Relaxed structures from a DFT study of Nb on Zr's site in ZrO2 (Pca21)

They can include metastable forms and reference structures, such as a clean host or a free molecule. Learned potentials proposed many of the starting structures, and made any amorphous part.

A periodic cell (NbO64Zr31, charge +1), relaxed in r2SCAN:
96
Lattice="10.5722 0 0 5.2861 -10.1442 0 5.2861 0 -10.1948" pbc="T T T"
Zr 16.025 -8.966 -10.192
Zr 13.383 -6.254 -10.186
Zr 18.635 -6.259 -10.168
Zr 10.741 -3.899 -10.193
Zr 8.106 -1.202 -10.18
O 20.001 -9.908 -8.965
O 14.66 -9.965 -8.911
O 12.002 -5.262 -8.908
O 17.286 -5.251 -8.917
O 9.363 -4.891 -8.912
O 14.639 -4.887 -8.916
O 6.711 -0.163 -8.943
O 12.031 -0.17 -8.909
O 11.24 -7.981 -8.472
O 16.563 -7.943 -8.377
O 13.912 -7.262 -8.365
O 6.002 -2.875 -8.378
O 11.286 -2.878 -8.378
O 8.643 -2.185 -8.367
O 13.93 -2.159 -8.375
O 8.624 -7.243 -8.348
Zr 13.062 -8.968 -7.659
Zr 5.138 -1.18 -7.657
Zr 18.338 -8.941 -7.633
Zr 10.415 -6.258 -7.647
Zr 15.692 -6.253 -7.638
Zr 7.772 -3.885 -7.643
Zr 13.054 -3.875 -7.648
Zr 10.429 -1.183 -7.637
O 9.145 -9.96 -6.386
O 14.427 -9.952 -6.367
O 6.501 -5.255 -6.367
O 11.787 -5.251 -6.367
O 9.15 -4.89 -6.37
O 14.424 -4.885 -6.364
O 6.507 -0.182 -6.381
O 11.786 -0.178 -6.35
O 12.485 -7.936 -5.868
O 7.212 -7.951 -5.816
O 9.857 -7.269 -5.833
O 15.144 -7.263 -5.815
O 7.222 -2.883 -5.821
O 12.504 -2.874 -5.83
O 4.58 -2.183 -5.831
O 9.863 -2.187 -5.82
Zr 10.733 -8.963 -5.106
Zr 16.015 -8.957 -5.085
Zr 8.092 -6.254 -5.103
Zr 13.371 -6.256 -5.102
Zr 5.443 -3.88 -5.103
Zr 10.735 -3.886 -5.098
Zr 8.089 -1.184 -5.101
Zr 13.378 -1.184 -5.1
O 9.353 -9.953 -3.821
O 14.637 -9.962 -3.811
O 6.707 -5.265 -3.817
O 12.003 -5.258 -3.815
O 9.355 -4.889 -3.818
O 14.645 -4.886 -3.818
O 6.71 -0.185 -3.826
O 12.006 -0.192 -3.789
O 6.004 -7.954 -3.26
O 11.292 -7.948 -3.286
O 8.634 -7.264 -3.266
O 13.939 -7.266 -3.262
O 6.001 -2.886 -3.272
O 11.29 -2.885 -3.272
O 3.36 -2.2 -3.281
O 8.64 -2.188 -3.264
Zr 13.051 -8.958 -2.555
Zr 10.411 -6.255 -2.551
Zr 5.139 -6.246 -2.58
Zr 5.124 -1.19 -2.556
Zr 10.405 -1.193 -2.555
Zr 7.774 -8.956 -2.547
Zr 7.769 -3.891 -2.55
Zr 13.061 -3.895 -2.547
O 9.129 -9.979 -1.268
O 6.503 -5.291 -1.262
O 11.78 -5.257 -1.263
O 3.862 -4.958 -1.262
O 9.144 -4.889 -1.265
O 6.512 -0.19 -1.272
O 14.467 -9.915 -1.243
O 1.153 -0.131 -1.226
O 7.183 -8.002 -0.66
O 12.51 -7.946 -0.729
O 4.622 -7.382 -0.671
O 9.84 -7.284 -0.733
O 1.93 -2.87 -0.738
O 7.226 -2.889 -0.72
O 4.575 -2.214 -0.735
O 9.86 -2.186 -0.734
Nb 5.463 -8.963 -0.018
Zr 10.728 -3.884 -0.004
Zr 8.099 -1.184 -0.007

A periodic cell (NbO64Zr31, charge -1, atomic moments summing to 1.6 μB), relaxed in r2SCAN:
96
Lattice="10.5722 0 0 5.2861 -10.1442 0 5.2861 0 -10.1948" pbc="T T T"
Nb 10.775 -8.988 -10.177
Zr 10.733 -3.879 -10.193
Zr 16.027 -3.895 -10.192
O 14.623 -9.958 -8.922
O 19.875 -9.937 -8.895
O 12.001 -5.255 -8.914
O 17.282 -5.267 -8.913
O 9.362 -4.882 -8.908
O 14.637 -4.886 -8.914
O 6.693 -0.239 -8.875
O 11.972 -0.202 -8.92
O 16.563 -7.96 -8.376
O 11.302 -7.941 -8.398
O 13.93 -7.269 -8.385
O 5.984 -2.897 -8.355
O 11.28 -2.885 -8.359
O 8.638 -2.198 -8.362
O 13.924 -2.193 -8.372
O 8.627 -7.243 -8.344
Zr 13.033 -8.959 -7.662
Zr 18.342 -8.971 -7.666
Zr 10.412 -6.268 -7.652
Zr 15.696 -6.259 -7.659
Zr 5.116 -1.164 -7.665
Zr 10.401 -1.183 -7.654
Zr 7.761 -3.894 -7.649
Zr 13.053 -3.886 -7.647
O 9.142 -9.959 -6.356
O 14.426 -9.959 -6.375
O 6.495 -5.262 -6.362
O 11.786 -5.256 -6.364
O 9.142 -4.883 -6.359
O 14.43 -4.884 -6.364
O 11.79 -0.193 -6.371
O 6.495 -0.187 -6.348
O 7.223 -7.953 -5.835
O 12.499 -7.945 -5.836
O 9.869 -7.263 -5.821
O 15.14 -7.267 -5.843
O 7.224 -2.885 -5.814
O 12.511 -2.883 -5.816
O 4.578 -2.192 -5.817
O 9.868 -2.186 -5.819
Zr 10.734 -8.96 -5.089
Zr 16.024 -8.956 -5.117
Zr 8.088 -6.26 -5.095
Zr 13.381 -6.256 -5.1
Zr 5.448 -3.888 -5.09
Zr 10.733 -3.885 -5.095
Zr 8.092 -1.182 -5.1
Zr 13.382 -1.185 -5.094
O 9.36 -9.965 -3.817
O 14.65 -9.953 -3.827
O 12.004 -5.256 -3.818
O 6.729 -5.245 -3.812
O 9.365 -4.886 -3.814
O 14.649 -4.892 -3.807
O 6.724 -0.182 -3.811
O 11.993 -0.179 -3.82
O 11.29 -7.952 -3.273
O 6.008 -7.925 -3.335
O 8.655 -7.27 -3.289
O 13.922 -7.27 -3.291
O 5.999 -2.872 -3.272
O 11.286 -2.878 -3.267
O 3.355 -2.192 -3.267
O 8.647 -2.188 -3.277
Zr 13.076 -8.964 -2.539
Zr 7.744 -8.949 -2.535
Zr 5.124 -6.281 -2.515
Zr 10.414 -6.259 -2.549
Zr 7.773 -3.877 -2.545
Zr 13.054 -3.889 -2.541
Zr 5.128 -1.176 -2.546
Zr 10.421 -1.164 -2.533
O 14.433 -9.979 -1.287
O 9.164 -9.948 -1.272
O 11.792 -5.267 -1.272
O 6.502 -5.236 -1.267
O 3.863 -4.874 -1.26
O 9.145 -4.888 -1.27
O 1.279 -0.247 -1.265
O 6.508 -0.189 -1.271
O 7.223 -7.919 -0.786
O 12.494 -7.963 -0.719
O 4.548 -7.256 -0.739
O 9.865 -7.261 -0.729
O 1.944 -2.905 -0.705
O 7.22 -2.871 -0.719
O 4.575 -2.183 -0.721
O 9.864 -2.205 -0.724
Zr 10.73 -8.962 -0.009
Zr 8.078 -6.263 -0.009
Zr 13.405 -6.281 -0.001
Zr 2.797 -1.174 -0.006
Zr 8.11 -1.164 -0.002

A periodic cell (NbO64Zr31, atomic moments summing to 0.8 μB), relaxed in r2SCAN:
96
Lattice="10.5722 0 0 5.2861 -10.1442 0 5.2861 0 -10.1948" pbc="T T T"
Nb 10.765 -8.959 -10.185
Zr 18.674 -6.273 -10.191
Zr 8.093 -1.185 -10.193
O 14.64 -9.96 -8.916
O 19.935 -9.905 -8.909
O 12 -5.264 -8.912
O 17.285 -5.257 -8.922
O 9.366 -4.886 -8.913
O 14.638 -4.886 -8.919
O 6.697 -0.205 -8.914
O 12.002 -0.184 -8.915
O 11.25 -7.986 -8.437
O 16.562 -7.95 -8.378
O 13.91 -7.265 -8.379
O 8.628 -7.243 -8.351
O 5.993 -2.884 -8.372
O 11.282 -2.881 -8.368
O 8.639 -2.19 -8.374
O 13.928 -2.176 -8.376
Zr 13.053 -8.97 -7.658
Zr 15.694 -6.254 -7.653
Zr 13.055 -3.88 -7.652
Zr 5.124 -1.171 -7.662
Zr 18.339 -8.956 -7.647
Zr 10.411 -6.258 -7.649
Zr 7.764 -3.89 -7.65
Zr 10.415 -1.182 -7.645
O 9.141 -9.959 -6.364
O 14.424 -9.957 -6.368
O 6.496 -5.258 -6.369
O 11.785 -5.251 -6.37
O 9.145 -4.888 -6.37
O 14.427 -4.885 -6.368
O 6.501 -0.184 -6.367
O 11.785 -0.183 -6.361
O 12.488 -7.936 -5.863
O 7.217 -7.95 -5.819
O 9.861 -7.264 -5.829
O 15.142 -7.267 -5.837
O 7.224 -2.885 -5.82
O 12.508 -2.877 -5.827
O 4.58 -2.189 -5.826
O 9.864 -2.188 -5.825
Zr 10.735 -8.96 -5.1
Zr 16.018 -8.956 -5.098
Zr 8.088 -6.253 -5.1
Zr 13.376 -6.256 -5.106
Zr 5.446 -3.886 -5.097
Zr 10.734 -3.884 -5.1
Zr 8.092 -1.186 -5.098
Zr 13.382 -1.185 -5.097
O 9.361 -9.955 -3.816
O 14.649 -9.961 -3.814
O 6.718 -5.254 -3.817
O 12.003 -5.255 -3.822
O 9.361 -4.883 -3.819
O 14.646 -4.888 -3.813
O 6.72 -0.179 -3.819
O 12.007 -0.189 -3.804
O 6.002 -7.947 -3.29
O 11.29 -7.947 -3.283
O 8.641 -7.256 -3.271
O 13.927 -7.271 -3.297
O 6.002 -2.876 -3.273
O 11.289 -2.877 -3.276
O 3.361 -2.194 -3.275
O 8.644 -2.184 -3.266
Zr 7.768 -8.953 -2.551
Zr 10.415 -6.253 -2.553
Zr 13.058 -3.893 -2.552
Zr 5.129 -1.181 -2.551
Zr 13.065 -8.957 -2.547
Zr 5.128 -6.269 -2.543
Zr 7.77 -3.883 -2.549
Zr 10.417 -1.179 -2.542
O 9.144 -9.964 -1.27
O 14.459 -9.925 -1.252
O 6.506 -5.254 -1.269
O 11.79 -5.257 -1.27
O 3.862 -4.904 -1.262
O 9.147 -4.884 -1.268
O 6.513 -0.186 -1.271
O 1.202 -0.14 -1.249
O 7.185 -7.957 -0.723
O 12.49 -7.948 -0.729
O 4.566 -7.321 -0.744
O 9.845 -7.272 -0.734
O 1.932 -2.87 -0.736
O 7.226 -2.872 -0.717
O 4.577 -2.194 -0.727
O 9.867 -2.186 -0.728
Zr 10.733 -8.962 -0.004
Zr 8.086 -6.255 -0.006
Zr 5.454 -3.885 -0.001
Zr 10.736 -3.888 -0.002
Zr 8.111 -1.165 -0.005

A periodic cell (NbO128Zr63, charge +1), relaxed in r2SCAN:
192
Lattice="0 10.1442 10.1948 0 10.1442 -10.1948 -10.5722 10.1442 0" pbc="T T T"
O -1.143 10.38 -8.963
O -3.861 15.03 -8.91
O -6.503 15.401 -8.91
O -9.149 20.123 -8.938
O -7.221 18.101 -8.367
O -1.948 13.043 -8.349
Zr -0.148 8.959 -7.653
Zr -2.811 11.345 -7.632
Zr -5.456 14.031 -7.638
Zr -8.089 16.393 -7.644
O -1.426 10.327 -6.388
O -4.071 15.03 -6.363
O -6.714 15.403 -6.361
O -9.351 20.105 -6.378
O -8.659 22.494 -5.867
O -0.706 7.958 -5.83
O -3.36 12.336 -5.817
O -6.001 13.024 -5.812
O -0.715 13.014 -5.835
O -8.64 17.408 -5.823
O -3.352 17.405 -5.817
O -5.993 18.098 -5.819
Zr -2.482 8.962 -5.102
Zr -5.13 11.323 -5.093
Zr -7.769 14.032 -5.1
Zr -2.482 14.034 -5.096
Zr -10.412 16.409 -5.103
Zr -5.126 16.398 -5.093
Zr -7.764 19.101 -5.098
Zr -10.41 21.468 -5.101
O -1.212 5.261 -3.816
O -3.861 9.954 -3.814
O -6.506 10.332 -3.808
O -1.218 10.326 -3.825
O -9.152 15.025 -3.813
O -3.86 15.026 -3.814
O -6.504 15.396 -3.812
O -1.217 15.4 -3.816
O -9.144 20.1 -3.823
O -3.861 20.1 -3.816
O -6.501 20.47 -3.816
O -9.146 25.17 -3.819
O -1.932 7.944 -3.278
O -4.582 12.331 -3.267
O -7.232 13.027 -3.256
O -1.932 13.02 -3.276
O -9.86 17.401 -3.269
O -4.576 17.403 -3.268
O -7.217 18.092 -3.272
O -1.937 18.104 -3.26
O -9.859 22.479 -3.284
O -7.219 23.159 -3.279
Zr -0.145 3.899 -2.58
Zr -5.447 8.952 -2.551
Zr -0.163 8.957 -2.554
Zr -2.8 6.251 -2.538
Zr -8.085 11.331 -2.545
Zr -2.805 11.326 -2.548
Zr -5.445 14.032 -2.546
Zr -0.162 14.026 -2.549
Zr -8.085 16.403 -2.547
Zr -2.807 16.395 -2.548
Zr -5.446 19.103 -2.548
Zr -8.091 21.466 -2.547
O -1.422 5.181 -1.261
O -4.077 9.954 -1.265
O -6.738 10.31 -1.263
O -1.429 10.32 -1.269
O -9.356 14.994 -1.259
O -4.073 15.03 -1.261
O -6.713 15.398 -1.264
O -1.429 15.4 -1.266
O -9.358 20.093 -1.265
O -4.056 20.102 -1.268
O -6.709 20.472 -1.265
O -9.357 25.177 -1.268
O -0.661 2.757 -0.667
O -3.343 7.249 -0.716
O -0.718 7.928 -0.736
O -5.991 7.95 -0.718
O -8.674 12.285 -0.656
O -3.359 12.337 -0.723
O -6.022 13.006 -0.728
O -0.711 13.02 -0.724
O -8.636 17.39 -0.718
O -3.351 17.409 -0.72
O -5.995 18.096 -0.723
O -0.714 18.099 -0.729
O -8.641 22.476 -0.727
O -3.339 22.482 -0.721
O -5.994 23.166 -0.722
O -8.652 27.574 -0.745
Zr -2.514 3.887 0.028
Zr -5.128 6.253 -0.001
Zr -7.757 8.942 0.015
Zr -2.481 8.956 0.002
Nb -10.401 11.327 -0.014
Zr -5.121 11.323 0.002
Zr -7.762 14.035 0.009
Zr -2.48 14.03 0.003
Zr -10.407 16.392 0.003
Zr -5.125 16.402 0.003
Zr -7.766 19.099 0.001
Zr -2.477 19.103 -0.008
Zr -10.41 21.469 0.001
Zr -5.123 21.469 0.001
Zr -7.771 24.17 0.001
Zr -10.413 26.539 -0.006
O -1.211 5.25 1.284
O -3.855 9.956 1.283
O -6.496 10.328 1.285
O -1.212 10.325 1.282
O -9.146 15.02 1.287
O -3.855 15.034 1.285
O -6.504 15.392 1.28
O -1.216 15.412 1.284
O -9.14 20.1 1.287
O -3.831 20.116 1.284
O -6.492 20.47 1.283
O -9.146 25.178 1.279
O -9.901 12.307 1.728
O -4.577 7.258 1.828
O -1.93 7.952 1.828
O -4.579 12.336 1.824
O -7.232 13.026 1.833
O -1.933 13.028 1.83
O -9.864 17.403 1.823
O -4.572 17.411 1.826
O -7.215 18.094 1.827
O -1.931 18.131 1.825
O -9.864 22.478 1.829
O -4.581 22.485 1.824
O -7.224 23.169 1.831
O -9.854 27.557 1.815
Zr -0.161 3.886 2.549
Zr -8.078 11.32 2.54
Zr -2.801 11.328 2.547
Zr -0.161 14.031 2.547
Zr -2.801 16.409 2.548
Zr -2.802 6.262 2.555
Zr -5.437 8.958 2.552
Zr -0.158 8.959 2.553
Zr -5.441 14.034 2.555
Zr -8.091 16.402 2.551
Zr -5.443 19.104 2.555
Zr -8.091 21.471 2.553
O -1.423 5.252 3.827
O -4.069 9.96 3.832
O -6.715 10.331 3.828
O -1.426 10.333 3.834
O -9.359 15.03 3.829
O -4.068 15.034 3.833
O -6.715 15.401 3.831
O -1.428 15.403 3.832
O -9.357 20.1 3.844
O -4.072 20.105 3.833
O -6.715 20.472 3.834
O -9.357 25.175 3.83
O -0.712 7.953 4.379
O -3.351 12.335 4.378
O -5.998 13.023 4.374
O -0.706 13.028 4.385
O -8.639 17.405 4.374
O -3.352 17.411 4.371
O -5.995 18.098 4.38
O -8.64 22.475 4.384
Zr -2.485 8.961 5.096
Zr -5.124 11.329 5.1
Zr -7.769 14.03 5.094
Zr -2.483 14.032 5.097
Zr -10.412 16.397 5.094
Zr -5.123 16.401 5.102
Zr -7.768 19.1 5.101
Zr -10.412 21.471 5.102
O -1.218 10.328 6.387
O -3.853 15.029 6.385
O -6.501 15.399 6.377
O -9.141 20.093 6.411
O -4.569 12.336 6.927
O -1.919 13.028 6.945
O -9.863 17.403 6.919
O -4.57 17.399 6.932
O -7.214 18.09 6.922
O -9.856 22.478 6.934
Zr -0.171 8.946 7.641
Zr -2.806 11.33 7.641
Zr -5.452 14.031 7.645
Zr -8.089 16.392 7.639
O -4.077 15.027 8.932
O -6.719 15.4 8.931
O -1.394 10.368 8.952
O -9.427 20.164 8.972

A periodic cell (NbO128Zr63, charge -1, atomic moments summing to 1.6 μB), relaxed in r2SCAN:
192
Lattice="0 10.1442 10.1948 0 10.1442 -10.1948 -10.5722 10.1442 0" pbc="T T T"
O -1.268 10.348 -8.902
O -3.864 15.034 -8.915
O -6.503 15.402 -8.92
O -9.163 20.053 -8.881
O -7.219 18.092 -8.363
O -1.942 13.043 -8.346
Zr -0.173 8.976 -7.666
Zr -2.804 11.32 -7.66
Zr -5.448 14.033 -7.653
Zr -8.098 16.401 -7.646
O -1.429 10.331 -6.356
O -4.072 15.03 -6.368
O -6.716 15.402 -6.368
O -9.363 20.102 -6.355
O -0.712 7.952 -5.82
O -3.351 12.336 -5.815
O -5.992 13.024 -5.827
O -0.704 13.029 -5.815
O -8.637 17.404 -5.815
O -3.352 17.407 -5.823
O -5.996 18.099 -5.822
O -8.64 22.481 -5.824
Zr -2.479 8.957 -5.099
Zr -5.123 11.328 -5.102
Zr -7.77 14.031 -5.098
Zr -2.48 14.031 -5.102
Zr -10.415 16.399 -5.094
Zr -5.124 16.401 -5.102
Zr -7.771 19.106 -5.102
Zr -10.411 21.472 -5.098
O -1.215 5.25 -3.812
O -3.857 9.959 -3.819
O -6.501 10.327 -3.825
O -1.214 10.33 -3.815
O -9.134 15.041 -3.817
O -3.855 15.033 -3.82
O -6.497 15.407 -3.82
O -1.212 15.403 -3.816
O -9.143 20.104 -3.813
O -3.858 20.103 -3.82
O -6.502 20.477 -3.82
O -9.145 25.176 -3.816
O -1.933 7.953 -3.271
O -4.572 12.335 -3.275
O -7.204 13.024 -3.288
O -1.932 13.025 -3.273
O -9.864 17.414 -3.273
O -4.577 17.41 -3.276
O -7.221 18.102 -3.274
O -1.931 18.097 -3.28
O -9.863 22.481 -3.271
O -7.224 23.17 -3.275
Zr -2.804 6.253 -2.552
Zr -5.448 8.964 -2.554
Zr -2.803 11.328 -2.554
Zr -5.447 14.034 -2.555
Zr -0.163 14.034 -2.552
Zr -8.09 16.403 -2.553
Zr -5.449 19.106 -2.555
Zr -8.092 21.474 -2.552
Zr -0.165 3.859 -2.519
Zr -0.161 8.961 -2.549
Zr -8.113 11.338 -2.542
Zr -2.802 16.407 -2.55
O -1.429 5.278 -1.263
O -4.066 9.958 -1.273
O -6.694 10.342 -1.274
O -1.429 10.333 -1.27
O -4.07 15.032 -1.27
O -9.359 15.053 -1.271
O -6.713 15.405 -1.274
O -1.429 15.4 -1.27
O -9.359 20.106 -1.27
O -4.077 20.1 -1.274
O -6.717 20.475 -1.272
O -9.359 25.169 -1.269
O -8.636 12.372 -0.787
O -0.737 2.89 -0.735
O -3.354 7.266 -0.726
O -5.997 7.954 -0.729
O -0.71 7.961 -0.722
O -3.352 12.335 -0.729
O -5.986 13.033 -0.727
O -0.711 13.025 -0.727
O -8.641 17.416 -0.726
O -3.356 17.41 -0.726
O -5.997 18.099 -0.726
O -0.709 18.086 -0.725
O -8.64 22.479 -0.725
O -3.366 22.47 -0.723
O -6.001 23.169 -0.73
O -8.628 27.531 -0.71
Zr -2.458 3.869 -0.005
Zr -5.124 6.255 -0.005
Zr -7.771 8.97 -0.007
Zr -2.485 8.961 -0.005
Nb -10.367 11.303 0.022
Zr -5.128 11.331 -0.009
Zr -7.779 14.028 -0.01
Zr -2.484 14.032 -0.006
Zr -10.414 16.403 -0.002
Zr -5.125 16.401 -0.005
Zr -7.77 19.106 -0.005
Zr -2.471 19.12 -0.005
Zr -10.414 21.473 -0.005
Zr -5.128 21.47 -0.007
Zr -7.768 24.178 -0.006
Zr -10.408 26.545 0.004
O -1.211 5.263 1.285
O -3.866 9.957 1.276
O -6.511 10.332 1.274
O -1.22 10.331 1.276
O -9.144 15.035 1.279
O -3.86 15.028 1.276
O -6.501 15.407 1.28
O -1.22 15.398 1.278
O -9.15 20.102 1.274
O -3.881 20.091 1.274
O -6.509 20.475 1.277
O -9.144 25.166 1.282
O -4.578 7.265 1.823
O -1.937 7.953 1.82
O -9.839 12.344 1.808
O -4.58 12.335 1.822
O -7.213 13.02 1.813
O -1.938 13.022 1.817
O -9.863 17.411 1.825
O -4.583 17.401 1.829
O -7.224 18.098 1.821
O -1.937 18.09 1.819
O -9.867 22.478 1.819
O -4.582 22.477 1.82
O -7.22 23.168 1.817
O -9.875 27.536 1.836
Zr -0.159 3.879 2.542
Zr -2.805 6.251 2.542
Zr -5.454 8.96 2.544
Zr -0.166 8.961 2.543
Zr -8.104 11.327 2.536
Zr -2.811 11.328 2.541
Zr -5.453 14.033 2.542
Zr -0.164 14.032 2.542
Zr -8.092 16.4 2.546
Zr -2.807 16.399 2.545
Zr -5.452 19.104 2.544
Zr -8.092 21.472 2.537
O -1.429 5.263 3.832
O -4.075 9.959 3.826
O -6.717 10.329 3.825
O -1.435 10.328 3.82
O -9.358 15.033 3.83
O -4.076 15.03 3.826
O -6.718 15.403 3.827
O -1.43 15.403 3.828
O -9.357 20.1 3.82
O -4.071 20.098 3.826
O -6.716 20.475 3.824
O -9.366 25.172 3.831
O -8.635 22.483 4.349
O -0.708 7.954 4.368
O -3.357 12.335 4.366
O -5.998 13.028 4.372
O -0.719 13.022 4.354
O -8.639 17.409 4.374
O -3.353 17.407 4.372
O -5.997 18.097 4.373
Zr -2.481 8.96 5.095
Zr -5.127 11.329 5.093
Zr -7.77 14.034 5.095
Zr -2.482 14.032 5.091
Zr -10.411 16.405 5.099
Zr -5.126 16.401 5.095
Zr -7.77 19.108 5.095
Zr -10.411 21.475 5.079
O -1.212 10.335 6.366
O -3.859 15.03 6.373
O -6.502 15.404 6.376
O -9.154 20.108 6.369
O -4.582 12.336 6.918
O -1.941 13.019 6.905
O -9.864 17.413 6.927
O -4.578 17.407 6.92
O -7.222 18.099 6.921
O -9.852 22.504 6.858
Zr -2.793 11.324 7.649
Zr -5.446 14.032 7.641
Zr -8.094 16.404 7.648
Zr -0.157 8.982 7.661
O -1.432 10.311 8.908
O -4.071 15.03 8.92
O -6.713 15.401 8.923
O -9.299 20.051 8.93

A periodic cell (NbO128Zr63, atomic moments summing to 0.8 μB), relaxed in r2SCAN:
192
Lattice="0 10.1442 10.1948 0 10.1442 -10.1948 -10.5722 10.1442 0" pbc="T T T"
O -1.213 10.372 -8.904
O -3.86 15.029 -8.917
O -6.503 15.402 -8.915
O -9.159 20.079 -8.907
O -1.943 13.043 -8.35
O -7.223 18.1 -8.37
Zr -0.165 8.969 -7.657
Zr -2.803 11.329 -7.645
Zr -5.449 14.033 -7.648
Zr -8.094 16.401 -7.647
O -1.428 10.327 -6.359
O -4.071 15.03 -6.367
O -6.715 15.403 -6.365
O -9.357 20.102 -6.366
O -8.652 22.488 -5.851
O -0.709 7.952 -5.821
O -3.353 12.335 -5.813
O -5.996 13.026 -5.819
O -0.709 13.021 -5.828
O -8.637 17.404 -5.818
O -3.35 17.406 -5.821
O -5.994 18.097 -5.822
Zr -2.481 8.957 -5.096
Zr -5.125 11.328 -5.097
Zr -7.769 14.034 -5.098
Zr -2.481 14.032 -5.099
Zr -10.414 16.401 -5.096
Zr -5.123 16.399 -5.099
Zr -7.767 19.102 -5.099
Zr -10.411 21.469 -5.099
O -1.214 5.255 -3.812
O -3.858 9.957 -3.814
O -6.501 10.33 -3.817
O -1.214 10.329 -3.814
O -9.143 15.031 -3.815
O -3.857 15.031 -3.815
O -6.499 15.404 -3.817
O -1.216 15.403 -3.817
O -9.144 20.103 -3.818
O -3.855 20.106 -3.815
O -6.5 20.474 -3.818
O -9.145 25.175 -3.818
O -1.933 7.949 -3.27
O -4.579 12.335 -3.269
O -7.222 13.031 -3.268
O -1.933 13.024 -3.274
O -9.862 17.409 -3.27
O -4.575 17.409 -3.272
O -7.219 18.098 -3.271
O -1.933 18.103 -3.267
O -9.861 22.482 -3.278
O -7.222 23.167 -3.28
Zr -8.092 11.332 -2.55
Zr -2.805 11.328 -2.55
Zr -0.162 14.033 -2.551
Zr -8.089 16.4 -2.551
Zr -5.444 19.106 -2.55
Zr -8.091 21.472 -2.551
Zr -0.16 3.873 -2.542
Zr -2.802 6.249 -2.548
Zr -5.448 8.958 -2.549
Zr -0.162 8.959 -2.548
Zr -5.447 14.035 -2.55
Zr -2.803 16.406 -2.546
O -1.424 5.24 -1.261
O -4.072 9.958 -1.267
O -6.718 10.328 -1.268
O -1.43 10.329 -1.266
O -9.356 15.031 -1.267
O -4.072 15.034 -1.266
O -6.713 15.403 -1.268
O -1.428 15.404 -1.266
O -9.358 20.102 -1.267
O -4.062 20.102 -1.269
O -6.712 20.475 -1.268
O -9.358 25.178 -1.269
O -0.723 2.831 -0.746
O -3.351 7.259 -0.723
O -0.711 7.948 -0.724
O -5.997 7.953 -0.72
O -8.665 12.338 -0.73
O -3.358 12.337 -0.724
O -6.009 13.019 -0.727
O -0.712 13.025 -0.725
O -8.637 17.406 -0.721
O -3.35 17.416 -0.719
O -5.994 18.1 -0.723
O -0.708 18.1 -0.723
O -8.642 22.48 -0.726
O -3.363 22.48 -0.722
O -6 23.167 -0.726
O -8.644 27.565 -0.733
Zr -2.474 3.872 0.003
Zr -5.124 6.253 -0.003
Zr -7.768 8.962 0.001
Zr -2.484 8.958 -0.001
Nb -10.378 11.332 0.017
Zr -5.127 11.328 -0.004
Zr -7.772 14.033 -0.005
Zr -2.484 14.034 -0.001
Zr -10.41 16.399 -0.001
Zr -5.123 16.405 0.001
Zr -7.767 19.104 0
Zr -2.467 19.121 -0.003
Zr -10.413 21.472 -0.001
Zr -5.125 21.47 -0.001
Zr -7.769 24.177 -0.003
Zr -10.411 26.547 0
O -1.207 5.255 1.285
O -3.862 9.957 1.28
O -6.507 10.331 1.28
O -1.217 10.328 1.281
O -9.149 15.019 1.282
O -3.859 15.031 1.282
O -6.505 15.399 1.279
O -1.218 15.405 1.281
O -9.146 20.101 1.282
O -3.856 20.101 1.281
O -6.502 20.474 1.282
O -9.146 25.174 1.28
O -4.577 7.261 1.826
O -1.935 7.951 1.824
O -9.89 12.298 1.774
O -4.584 12.335 1.823
O -7.237 13.021 1.823
O -1.937 13.025 1.823
O -9.863 17.406 1.825
O -4.579 17.405 1.831
O -7.22 18.096 1.826
O -1.933 18.11 1.822
O -9.865 22.479 1.824
O -4.578 22.479 1.825
O -7.222 23.169 1.824
O -9.867 27.546 1.827
Zr -0.163 3.883 2.546
Zr -2.804 6.253 2.545
Zr -5.446 8.958 2.547
Zr -0.163 8.959 2.549
Zr -8.088 11.315 2.54
Zr -2.807 11.328 2.547
Zr -5.453 14.031 2.546
Zr -0.163 14.032 2.546
Zr -8.093 16.398 2.547
Zr -2.804 16.405 2.546
Zr -5.446 19.105 2.549
Zr -8.09 21.472 2.547
O -1.424 5.254 3.825
O -4.073 9.958 3.83
O -6.717 10.329 3.826
O -1.43 10.331 3.83
O -9.362 15.031 3.828
O -4.075 15.031 3.826
O -6.717 15.401 3.829
O -1.429 15.403 3.829
O -9.357 20.1 3.833
O -4.071 20.102 3.831
O -6.714 20.474 3.83
O -9.36 25.174 3.83
O -0.71 7.954 4.374
O -3.356 12.337 4.368
O -6 13.024 4.371
O -0.711 13.023 4.367
O -8.638 17.406 4.374
O -3.352 17.406 4.372
O -5.995 18.097 4.376
O -8.637 22.479 4.371
Zr -2.481 8.961 5.099
Zr -5.123 11.33 5.097
Zr -7.772 14.03 5.091
Zr -2.482 14.033 5.092
Zr -10.412 16.402 5.097
Zr -5.124 16.399 5.098
Zr -7.767 19.103 5.098
Zr -10.41 21.472 5.094
O -1.211 10.33 6.381
O -3.857 15.029 6.377
O -6.503 15.401 6.376
O -9.142 20.097 6.39
O -4.576 12.336 6.923
O -1.935 13.021 6.908
O -9.865 17.411 6.923
O -4.575 17.404 6.925
O -7.219 18.096 6.922
O -9.857 22.483 6.903
Zr -5.448 14.031 7.643
Zr -8.093 16.401 7.641
Zr -0.161 8.966 7.655
Zr -2.794 11.331 7.651
O -1.407 10.35 8.939
O -4.071 15.027 8.925
O -6.716 15.403 8.925
O -9.373 20.145 8.94
